Relaxed structures: BaCaTi2O6

Biaxial strain was applied to BaCaTi2O6 in the (001) plane. Positive strain is tensile. The atoms and the rest of the lattice relaxed, so that the only stress is the imposed one.

BaCaTi2O6 (P4/mmm), -1.5% biaxial strain in the (001) plane, relaxed in PBEsol (VASP):
{"group": "P4/mmm", "cell": {"a": 3.859, "c": 7.893}, "sites": [["Ba", "1a", 0, 0, 0], ["Ca", "1b", 0, 0, 0.5], ["O", "1c", 0.5, 0.5, 0], ["O", "1d", 0.5, 0.5, 0.5], ["O", "4i", 0, 0.5, 0.264], ["Ti", "2h", 0.5, 0.5, 0.2584]]}

BaCaTi2O6 (P4/mmm), +1.5% biaxial strain in the (001) plane, relaxed in PBEsol (VASP):
{"group": "P4/mmm", "cell": {"a": 3.977, "c": 7.748}, "sites": [["Ba", "1a", 0, 0, 0], ["Ca", "1b", 0, 0, 0.5], ["O", "1c", 0.5, 0.5, 0], ["O", "1d", 0.5, 0.5, 0.5], ["O", "4i", 0, 0.5, 0.2638], ["Ti", "2h", 0.5, 0.5, 0.2576]]}

BaCaTi2O6 (P4/mmm), +3% biaxial strain in the (001) plane, relaxed in PBEsol (VASP):
{"group": "P4/mmm", "cell": {"a": 4.035, "c": 7.686}, "sites": [["Ba", "1a", 0, 0, 0], ["Ca", "1b", 0, 0, 0.5], ["O", "1c", 0.5, 0.5, 0], ["O", "1d", 0.5, 0.5, 0.5], ["O", "4i", 0, 0.5, 0.2637], ["Ti", "2h", 0.5, 0.5, 0.2571]]}

BaCaTi2O6 (P4/mmm), +3% biaxial strain in the (001) plane, other dimensions held, relaxed in PBEsol (VASP):
{"group": "P4/mmm", "cell": {"a": 4.035, "c": 7.817}, "sites": [["Ba", "1a", 0, 0, 0], ["Ca", "1b", 0, 0, 0.5], ["O", "1c", 0.5, 0.5, 0], ["O", "1d", 0.5, 0.5, 0.5], ["O", "4i", 0, 0.5, 0.2636], ["Ti", "2h", 0.5, 0.5, 0.2578]]}
